Relaxed structures: VSe2

A uniaxial stress strained VSe2 along [0001]. Positive strain is tensile. The atoms and the rest of the lattice relaxed, so that the only stress is the imposed one.

VSe2 (P-3m1), -2% uniaxial strain along [0001], spin-polarized, relaxed in r2SCAN+D3(BJ) (our DFT code):
{"group": "P-3m1", "cell": {"a": 3.412, "c": 5.958}, "sites": [["Se", "2d", "1/3", "2/3", 0.2552], ["V", "1a", 0, 0, 0]]}

VSe2 (P-3m1), -2% uniaxial strain along [0001], spin-polarized, relaxed in rVV10 (our DFT code):
{"group": "P-3m1", "cell": {"a": 3.428, "c": 6.054}, "sites": [["Se", "2d", "1/3", "2/3", 0.2574], ["V", "1a", 0, 0, 0]]}

VSe2 (P-3m1), -2% uniaxial strain along [0001], spin-polarized, relaxed in LDA (GPAW) (doubtful):
{"group": "P-3m1", "cell": {"a": 3.266, "c": 5.802}, "sites": [["Se", "2d", "1/3", "2/3", 0.2667], ["V", "1a", 0, 0, 0]]}

VSe2 (P-3m1), -2% uniaxial strain along [0001], spin-polarized, relaxed in HSE06+D3(BJ) (our DFT code):
{"group": "P-3m1", "cell": {"a": 3.375, "c": 5.693}, "sites": [["Se", "2d", "1/3", "2/3", 0.2641], ["V", "1a", 0, 0, 0]]}

VSe2 (P-3m1), -1% uniaxial strain along [0001], spin-polarized, relaxed in r2SCAN+D3(BJ) (our DFT code):
{"group": "P-3m1", "cell": {"a": 3.406, "c": 6.019}, "sites": [["Se", "2d", "1/3", "2/3", 0.2534], ["V", "1a", 0, 0, 0]]}

VSe2 (P-3m1), -1% uniaxial strain along [0001], spin-polarized, relaxed in rVV10 (our DFT code):
{"group": "P-3m1", "cell": {"a": 3.421, "c": 6.116}, "sites": [["Se", "2d", "1/3", "2/3", 0.2557], ["V", "1a", 0, 0, 0]]}

VSe2 (P-3m1), -1% uniaxial strain along [0001], spin-polarized, relaxed in LDA (GPAW) (doubtful):
{"group": "P-3m1", "cell": {"a": 3.261, "c": 5.861}, "sites": [["Se", "2d", "1/3", "2/3", 0.2648], ["V", "1a", 0, 0, 0]]}

VSe2 (P-3m1), -1% uniaxial strain along [0001], spin-polarized, relaxed in HSE06+D3(BJ) (our DFT code):
{"group": "P-3m1", "cell": {"a": 3.369, "c": 5.751}, "sites": [["Se", "2d", "1/3", "2/3", 0.2623], ["V", "1a", 0, 0, 0]]}

VSe2 (P-3m1), +1% uniaxial strain along [0001], spin-polarized, relaxed in r2SCAN+D3(BJ) (our DFT code):
{"group": "P-3m1", "cell": {"a": 3.398, "c": 6.141}, "sites": [["Se", "2d", "1/3", "2/3", 0.2497], ["V", "1a", 0, 0, 0]]}

VSe2 (P-3m1), +1% uniaxial strain along [0001], spin-polarized, relaxed in rVV10 (our DFT code):
{"group": "P-3m1", "cell": {"a": 3.41, "c": 6.24}, "sites": [["Se", "2d", "1/3", "2/3", 0.252], ["V", "1a", 0, 0, 0]]}

VSe2 (P-3m1), +1% uniaxial strain along [0001], spin-polarized, relaxed in LDA (GPAW) (doubtful):
{"group": "P-3m1", "cell": {"a": 3.252, "c": 5.98}, "sites": [["Se", "2d", "1/3", "2/3", 0.2608], ["V", "1a", 0, 0, 0]]}

VSe2 (P-3m1), +1% uniaxial strain along [0001], spin-polarized, relaxed in HSE06+D3(BJ) (our DFT code):
{"group": "P-3m1", "cell": {"a": 3.36, "c": 5.867}, "sites": [["Se", "2d", "1/3", "2/3", 0.2585], ["V", "1a", 0, 0, 0]]}

VSe2 (P-3m1), +2% uniaxial strain along [0001], spin-polarized, relaxed in r2SCAN+D3(BJ) (our DFT code):
{"group": "P-3m1", "cell": {"a": 3.394, "c": 6.202}, "sites": [["Se", "2d", "1/3", "2/3", 0.2478], ["V", "1a", 0, 0, 0]]}

VSe2 (P-3m1), +2% uniaxial strain along [0001], spin-polarized, relaxed in rVV10 (our DFT code):
{"group": "P-3m1", "cell": {"a": 3.404, "c": 6.302}, "sites": [["Se", "2d", "1/3", "2/3", 0.2502], ["V", "1a", 0, 0, 0]]}

VSe2 (P-3m1), +2% uniaxial strain along [0001], spin-polarized, relaxed in LDA (GPAW) (doubtful):
{"group": "P-3m1", "cell": {"a": 3.248, "c": 6.039}, "sites": [["Se", "2d", "1/3", "2/3", 0.2588], ["V", "1a", 0, 0, 0]]}

VSe2 (P-3m1), +2% uniaxial strain along [0001], other dimensions held, spin-polarized, relaxed in r2SCAN+D3(BJ) (our DFT code):
{"group": "P-3m1", "cell": {"a": 3.401, "c": 6.202}, "sites": [["Se", "2d", "1/3", "2/3", 0.2474], ["V", "1a", 0, 0, 0]]}

VSe2 (P-3m1), +2% uniaxial strain along [0001], other dimensions held, spin-polarized, relaxed in rVV10 (our DFT code):
{"group": "P-3m1", "cell": {"a": 3.415, "c": 6.302}, "sites": [["Se", "2d", "1/3", "2/3", 0.2496], ["V", "1a", 0, 0, 0]]}

VSe2 (P-3m1), +2% uniaxial strain along [0001], other dimensions held, spin-polarized, relaxed in LDA (GPAW) (doubtful):
{"group": "P-3m1", "cell": {"a": 3.257, "c": 6.039}, "sites": [["Se", "2d", "1/3", "2/3", 0.2583], ["V", "1a", 0, 0, 0]]}

VSe2 (P-3m1), +2% uniaxial strain along [0001], other dimensions held, spin-polarized, relaxed in HSE06+D3(BJ) (our DFT code):
{"group": "P-3m1", "cell": {"a": 3.365, "c": 5.925}, "sites": [["Se", "2d", "1/3", "2/3", 0.2562], ["V", "1a", 0, 0, 0]]}
